Relaxed structures: TiV2C2

In TiV2C2, every V atom was replaced by Ta or W. Each began in the structure of TiV2C2, and the atoms and the lattice relaxed within its symmetry.

TiV2C2 (Immm), relaxed in optB86b-vdW (VASP):
{"group": "Immm", "cell": {"a": 2.996, "b": 4.017, "c": 9.165}, "sites": [["C", "4j", 0, 0.5, 0.3347], ["Ti", "2a", 0, 0, 0], ["V", "4i", 0, 0, 0.3121]]}

TiV2C2 (Immm), relaxed in GAM (VASP):
{"group": "Immm", "cell": {"a": 2.978, "b": 4.0, "c": 9.086}, "sites": [["C", "4j", 0, 0.5, 0.3336], ["Ti", "2a", 0, 0, 0], ["V", "4i", 0, 0, 0.3147]]}

TiV2C2 (Immm), relaxed in r2SCAN+D3(BJ) (our DFT code):
{"group": "Immm", "cell": {"a": 2.983, "b": 3.992, "c": 9.14}, "sites": [["C", "4j", 0, 0.5, 0.3344], ["Ti", "2a", 0, 0, 0], ["V", "4i", 0, 0, 0.3117]]}

TiTa2C2 (Immm), relaxed in PBEsol (our DFT code):
{"group": "Immm", "cell": {"a": 3.114, "b": 4.348, "c": 9.224}, "sites": [["C", "4j", 0, 0.5, 0.3366], ["Ta", "4i", 0, 0, 0.322], ["Ti", "2a", 0, 0, 0]]}

TiTa2C2 (Immm), relaxed in r2SCAN+D3(BJ) (our DFT code):
{"group": "Immm", "cell": {"a": 3.12, "b": 4.346, "c": 9.265}, "sites": [["C", "4j", 0, 0.5, 0.3361], ["Ta", "4i", 0, 0, 0.3222], ["Ti", "2a", 0, 0, 0]]}

TiTa2C2 (Immm), relaxed in HSE06 (our DFT code):
{"group": "Immm", "cell": {"a": 3.123, "b": 4.348, "c": 9.291}, "sites": [["C", "4j", 0, 0.5, 0.3376], ["Ta", "4i", 0, 0, 0.32], ["Ti", "2a", 0, 0, 0]]}

TiW2C2 (Immm), relaxed in PBEsol (our DFT code):
{"group": "Immm", "cell": {"a": 3.002, "b": 4.266, "c": 9.016}, "sites": [["C", "4j", 0, 0.5, 0.3359], ["Ti", "2a", 0, 0, 0], ["W", "4i", 0, 0, 0.3265]]}

TiW2C2 (Immm), relaxed in optB86b-vdW (VASP):
{"group": "Immm", "cell": {"a": 3.015, "b": 4.292, "c": 9.064}, "sites": [["C", "4j", 0, 0.5, 0.336], ["Ti", "2a", 0, 0, 0], ["W", "4i", 0, 0, 0.3275]]}

TiW2C2 (Immm), relaxed in GAM (VASP):
{"group": "Immm", "cell": {"a": 2.99, "b": 4.246, "c": 9.028}, "sites": [["C", "4j", 0, 0.5, 0.337], ["Ti", "2a", 0, 0, 0], ["W", "4i", 0, 0, 0.3258]]}

TiW2C2 (Immm), relaxed in r2SCAN+D3(BJ) (our DFT code):
{"group": "Immm", "cell": {"a": 3.004, "b": 4.271, "c": 9.038}, "sites": [["C", "4j", 0, 0.5, 0.3357], ["Ti", "2a", 0, 0, 0], ["W", "4i", 0, 0, 0.3269]]}

TiW2C2 (Immm), relaxed in HSE06 (our DFT code):
{"group": "Immm", "cell": {"a": 3.0, "b": 4.269, "c": 9.043}, "sites": [["C", "4j", 0, 0.5, 0.3365], ["Ti", "2a", 0, 0, 0], ["W", "4i", 0, 0, 0.3254]]}

TiW2C2 (Immm), held on the lattice of TiV2C2, relaxed in r2SCAN (our DFT code):
{"group": "Immm", "cell": {"a": 2.997, "b": 4.007, "c": 9.201}, "sites": [["C", "4j", 0, 0.5, 0.3402], ["Ti", "2a", 0, 0, 0], ["W", "4i", 0, 0, 0.3238]]}

TiW2C2 (Immm), held on the lattice of TiV2C2, relaxed in PBEsol (our DFT code):
{"group": "Immm", "cell": {"a": 2.976, "b": 3.991, "c": 9.115}, "sites": [["C", "4j", 0, 0.5, 0.34], ["Ti", "2a", 0, 0, 0], ["W", "4i", 0, 0, 0.3248]]}

TiW2C2 (Immm), held on the lattice of TiV2C2, relaxed in r2SCAN+D3(BJ) (our DFT code):
{"group": "Immm", "cell": {"a": 2.984, "b": 3.991, "c": 9.139}, "sites": [["C", "4j", 0, 0.5, 0.34], ["Ti", "2a", 0, 0, 0], ["W", "4i", 0, 0, 0.325]]}

TiW2C2 (Immm), held on the lattice of TiV2C2, relaxed in HSE06 (our DFT code):
{"group": "Immm", "cell": {"a": 2.972, "b": 3.973, "c": 9.156}, "sites": [["C", "4j", 0, 0.5, 0.3407], ["Ti", "2a", 0, 0, 0], ["W", "4i", 0, 0, 0.3241]]}
